Relaxed structures: C6H14Se5

In C6H14Se5 at 3 GPa, every Se atom was replaced by S or Te. Each began in the structure of C6H14Se5, and the atoms and the lattice relaxed at 3 GPa within its symmetry.

C6H14Te5 (C2), at 3 GPa, relaxed in HSE06+D3 (VASP):
{"group": "C2", "cell": {"a": 12.605, "b": 7.668, "c": 8.343, "beta": 130.09}, "sites": [["C", "4c", 0.0763, 0.9186, 0.5928], ["C", "4c", 0.0776, 0.5888, 0.5894], ["C", "4c", 0.1462, 0.755, 0.6004], ["H", "4c", 0.0605, 0.6673, 0.1784], ["H", "4c", 0.102, 0.565, 0.7392], ["H", "4c", 0.1285, 0.0324, 0.5944], ["H", "4c", 0.1394, 0.7594, 0.4627], ["H", "4c", 0.1513, 0.1698, 0.8859], ["H", "4c", 0.1818, 0.9526, 0.3168], ["H", "4c", 0.2439, 0.2552, 0.2621], ["Te", "2a", 0, 0.5115, 0], ["Te", "4c", 0.109, 0.9622, 0.88], ["Te", "4c", 0.1572, 0.3711, 0.5336]]}

C6H14Te5 (C2), at 3 GPa, relaxed in rVV10 (our DFT code):
{"group": "C2", "cell": {"a": 12.664, "b": 7.663, "c": 8.368, "beta": 130.24}, "sites": [["C", "4c", 0.0763, 0.9185, 0.593], ["C", "4c", 0.0777, 0.586, 0.5904], ["C", "4c", 0.1475, 0.7533, 0.604], ["H", "4c", 0.0589, 0.6709, 0.1796], ["H", "4c", 0.1026, 0.5602, 0.7407], ["H", "4c", 0.1296, 0.0331, 0.5973], ["H", "4c", 0.142, 0.7573, 0.4671], ["H", "4c", 0.1505, 0.1775, 0.8851], ["H", "4c", 0.1795, 0.9554, 0.3203], ["H", "4c", 0.2425, 0.2537, 0.2558], ["Te", "2a", 0, 0.5111, 0], ["Te", "4c", 0.1083, 0.967, 0.8852], ["Te", "4c", 0.1594, 0.3647, 0.5327]]}

C6H14Te5 (C2), at 3 GPa, relaxed in r2SCAN+D3(BJ) (our DFT code):
{"group": "C2", "cell": {"a": 12.566, "b": 7.643, "c": 8.325, "beta": 129.97}, "sites": [["C", "4c", 0.0764, 0.9186, 0.5926], ["C", "4c", 0.0776, 0.5874, 0.5902], ["C", "4c", 0.1466, 0.7538, 0.6011], ["H", "4c", 0.0608, 0.668, 0.1786], ["H", "4c", 0.1012, 0.5639, 0.7397], ["H", "4c", 0.1292, 0.0323, 0.5946], ["H", "4c", 0.1394, 0.7576, 0.4629], ["H", "4c", 0.1507, 0.1735, 0.8833], ["H", "4c", 0.1808, 0.9548, 0.319], ["H", "4c", 0.2433, 0.254, 0.2614], ["Te", "2a", 0, 0.5111, 0], ["Te", "4c", 0.1085, 0.9654, 0.8814], ["Te", "4c", 0.1591, 0.3682, 0.5348]]}
